Relaxed structures: PtAl

In PtAl, every Pt atom was replaced by Co or Ir. Each began in the structure of PtAl, and the atoms and the lattice relaxed within its symmetry.

CoAl (P213), held on the lattice of PtAl, spin-polarized, relaxed in r2SCAN (VASP):
{"group": "P2_13", "cell": {"a": 4.878}, "sites": [["Al", "4a", 0.1552, 0.3448, 0.6552], ["Co", "4a", 0.138, 0.138, 0.138]]}
